Relaxed structures: AlAs

In AlAs, one Al atom in 18 was replaced by Zn, Ge or Sn. All runs used one cell of 36 atoms, in which the atoms and the lattice relaxed.

Zn substituting for Al in AlAs (P63mc), 1 in 18, relaxed in PBEsol (VASP):
{"group": "R3m", "cell": {"a": 12.019, "c": 19.748}, "sites": [["Al", "3a", 0, 0, 0.2221], ["Al", "3a", 0, 0, 0.5558], ["Al", "9b", 0.2203, 0.1102, 0.0563], ["Al", "9b", 0.222, 0.4439, 0.39], ["Al", "9b", 0.222, 0.444, 0.0555], ["Al", "18c", 0.0024, 0.3342, 0.5553], ["As", "3a", 0, 0, 0.0135], ["As", "3a", 0, 0, 0.3471], ["As", "3a", 0, 0, 0.6808], ["As", "9b", 0.2198, 0.1099, 0.8473], ["As", "9b", 0.2218, 0.4436, 0.8479], ["As", "9b", 0.2221, 0.4442, 0.1805], ["As", "18c", 0.0007, 0.3335, 0.6804], ["Zn", "3a", 0, 0, 0.8903]]}

Ge substituting for Al in AlAs (P63mc), 1 in 18, spin-polarized, relaxed in PBEsol (VASP):
{"group": "R3m", "cell": {"a": 12.07, "c": 19.702}, "sites": [["Al", "3a", 0, 0, 0.2213], ["Al", "3a", 0, 0, 0.5567], ["Al", "9b", 0.2214, 0.1107, 0.3893], ["Al", "9b", 0.2216, 0.4432, 0.7216], ["Al", "9b", 0.2218, 0.4435, 0.3887], ["Al", "18c", 0.0008, 0.3349, 0.8892], ["As", "3a", 0, 0, 0.016], ["As", "3a", 0, 0, 0.3468], ["As", "3a", 0, 0, 0.6821], ["As", "9b", 0.2193, 0.4386, 0.514], ["As", "9b", 0.2215, 0.1107, 0.5144], ["As", "9b", 0.2222, 0.4443, 0.8469], ["As", "18c", 0.0007, 0.3338, 0.0142], ["Ge", "3a", 0, 0, 0.8879]]}

Sn substituting for Al in AlAs (P63mc), 1 in 18, relaxed in PBEsol (VASP):
{"group": "R3m", "cell": {"a": 12.125, "c": 19.735}, "sites": [["Al", "3a", 0, 0, 0.2209], ["Al", "3a", 0, 0, 0.5571], ["Al", "9b", 0.2207, 0.4414, 0.723], ["Al", "9b", 0.2209, 0.4418, 0.3869], ["Al", "9b", 0.2212, 0.1106, 0.3893], ["Al", "18c", 0.0007, 0.3365, 0.8893], ["As", "3a", 0, 0, 0.0226], ["As", "3a", 0, 0, 0.3468], ["As", "3a", 0, 0, 0.6828], ["As", "9b", 0.2135, 0.4269, 0.5114], ["As", "9b", 0.2212, 0.1106, 0.5145], ["As", "9b", 0.2218, 0.4435, 0.8478], ["As", "18c", 0.0001, 0.3345, 0.6807], ["Sn", "3a", 0, 0, 0.8874]]}
